Relaxed structures: TiS2

In TiS2, one Ti atom in 8 was replaced by Al or Ga. All runs used one cell of 24 atoms, in which the atoms and the lattice relaxed.

TiS2 (I41/amd), relaxed in TM (VASP):
{"group": "I4_1/amd", "origin": 2, "cell": {"a": 6.864, "c": 9.663}, "sites": [["S", "16h", 0, 0.001, 0.7496], ["Ti", "8c", 0, 0, 0]]}

Al substituting for Ti in TiS2 (I41/amd), 1 in 8, relaxed in r2SCAN (our DFT code):
{"group": "P2/m", "cell": {"a": 6.944, "b": 6.91, "c": 9.825, "beta": 90.26}, "sites": [["Al", "1a", 0, 0, 0], ["S", "2m", 0.0083, 0, 0.7531], ["S", "2m", 0.4976, 0, 0.7524], ["S", "2n", 0.006, 0.5, 0.7472], ["S", "2n", 0.4968, 0.5, 0.7465], ["S", "4o", 0.2493, 0.2435, 0.9961], ["S", "4o", 0.2497, 0.255, 0.5026], ["Ti", "1d", 0.5, 0, 0], ["Ti", "1f", 0, 0.5, 0.5], ["Ti", "1h", 0.5, 0.5, 0.5], ["Ti", "4o", 0.2507, 0.2485, 0.7524]]}

Al substituting for Ti in TiS2 (I41/amd), 1 in 8, relaxed in TM (VASP):
{"group": "P2/m", "cell": {"a": 6.864, "b": 6.805, "c": 9.738, "beta": 90.22}, "sites": [["Al", "1a", 0, 0, 0], ["S", "2m", 0.0023, 0, 0.7518], ["S", "2m", 0.4973, 0, 0.2496], ["S", "2n", 0.0003, 0.5, 0.7487], ["S", "2n", 0.498, 0.5, 0.2514], ["S", "4o", 0.2486, 0.2484, 0.9979], ["S", "4o", 0.2498, 0.2494, 0.5007], ["Ti", "1d", 0.5, 0, 0], ["Ti", "1f", 0, 0.5, 0.5], ["Ti", "1h", 0.5, 0.5, 0.5], ["Ti", "4o", 0.2506, 0.2489, 0.7519]]}

Al substituting for Ti in TiS2 (I41/amd), 1 in 8, relaxed in HSE06 (our DFT code):
{"group": "P2/m", "cell": {"a": 6.919, "b": 6.901, "c": 9.777, "beta": 90.37}, "sites": [["Al", "1a", 0, 0, 0], ["S", "2m", 0.0086, 0, 0.7522], ["S", "2m", 0.4968, 0, 0.752], ["S", "2n", 0.006, 0.5, 0.7473], ["S", "2n", 0.4959, 0.5, 0.7467], ["S", "4o", 0.2498, 0.2556, 0.5025], ["S", "4o", 0.2498, 0.243, 0.9964], ["Ti", "1d", 0.5, 0, 0], ["Ti", "1f", 0, 0.5, 0.5], ["Ti", "1h", 0.5, 0.5, 0.5], ["Ti", "4o", 0.2504, 0.2483, 0.7528]]}

Al substituting for Ti in TiS2 (I41/amd), 1 in 8, relaxed in LDA (CP2K):
{"group": "P2/m", "cell": {"a": 6.745, "b": 6.686, "c": 9.518, "beta": 90.58}, "sites": [["Al", "1a", 0, 0, 0], ["S", "2m", 0.002, 0, 0.7484], ["S", "2m", 0.4952, 0, 0.2509], ["S", "2n", 0.0006, 0.5, 0.7503], ["S", "2n", 0.4955, 0.5, 0.2501], ["S", "4o", 0.2496, 0.2476, 0.4983], ["S", "4o", 0.2505, 0.2518, 0.9987], ["Ti", "1d", 0.5, 0, 0], ["Ti", "1f", 0, 0.5, 0.5], ["Ti", "1h", 0.5, 0.5, 0.5], ["Ti", "4o", 0.2521, 0.2489, 0.7502]]}

Ga substituting for Ti in TiS2 (I41/amd), 1 in 8, relaxed in r2SCAN (our DFT code):
{"group": "P2/m", "cell": {"a": 6.968, "b": 6.923, "c": 9.833, "beta": 90.58}, "sites": [["Ga", "1a", 0, 0, 0], ["S", "2m", 0.012, 0, 0.7483], ["S", "2m", 0.4989, 0, 0.7524], ["S", "2n", 0.0091, 0.5, 0.7469], ["S", "2n", 0.4979, 0.5, 0.746], ["S", "4o", 0.2497, 0.2558, 0.5015], ["S", "4o", 0.253, 0.2459, 0.9947], ["Ti", "1d", 0.5, 0, 0], ["Ti", "1f", 0, 0.5, 0.5], ["Ti", "1h", 0.5, 0.5, 0.5], ["Ti", "4o", 0.2529, 0.2484, 0.7504]]}

Ga substituting for Ti in TiS2 (I41/amd), 1 in 8, relaxed in TM (VASP):
{"group": "P2/m", "cell": {"a": 6.884, "b": 6.84, "c": 9.706, "beta": 90.58}, "sites": [["Ga", "1a", 0, 0, 0], ["S", "2m", 0.0067, 0, 0.7462], ["S", "2m", 0.4967, 0, 0.25], ["S", "2n", 0.0037, 0.5, 0.7497], ["S", "2n", 0.4973, 0.5, 0.2512], ["S", "4o", 0.2497, 0.2509, 0.499], ["S", "4o", 0.2529, 0.2509, 0.9975], ["Ti", "1d", 0.5, 0, 0], ["Ti", "1f", 0, 0.5, 0.5], ["Ti", "1h", 0.5, 0.5, 0.5], ["Ti", "4o", 0.2526, 0.2489, 0.7504]]}

Ga substituting for Ti in TiS2 (I41/amd), 1 in 8, relaxed in HSE06 (our DFT code):
{"group": "P2/m", "cell": {"a": 6.949, "b": 6.891, "c": 9.82, "beta": 90.72}, "sites": [["Ga", "1a", 0, 0, 0], ["S", "2m", 0.0119, 0, 0.7477], ["S", "2m", 0.4985, 0, 0.7526], ["S", "2n", 0.0089, 0.5, 0.7462], ["S", "2n", 0.4974, 0.5, 0.7455], ["S", "4o", 0.2499, 0.256, 0.5021], ["S", "4o", 0.2538, 0.2459, 0.9943], ["Ti", "1d", 0.5, 0, 0], ["Ti", "1f", 0, 0.5, 0.5], ["Ti", "1h", 0.5, 0.5, 0.5], ["Ti", "4o", 0.2526, 0.2482, 0.7509]]}

Ga substituting for Ti in TiS2 (I41/amd), 1 in 8, relaxed in LDA (CP2K):
{"group": "P2/m", "cell": {"a": 6.77, "b": 6.693, "c": 9.535, "beta": 90.94}, "sites": [["Ga", "1a", 0, 0, 0], ["S", "2m", 0.0065, 0, 0.7437], ["S", "2m", 0.493, 0, 0.2507], ["S", "2n", 0.0042, 0.5, 0.7499], ["S", "2n", 0.4937, 0.5, 0.2507], ["S", "4o", 0.2495, 0.2484, 0.497], ["S", "4o", 0.2547, 0.2547, 0.9967], ["Ti", "1d", 0.5, 0, 0], ["Ti", "1f", 0, 0.5, 0.5], ["Ti", "1h", 0.5, 0.5, 0.5], ["Ti", "4o", 0.2549, 0.2489, 0.7478]]}
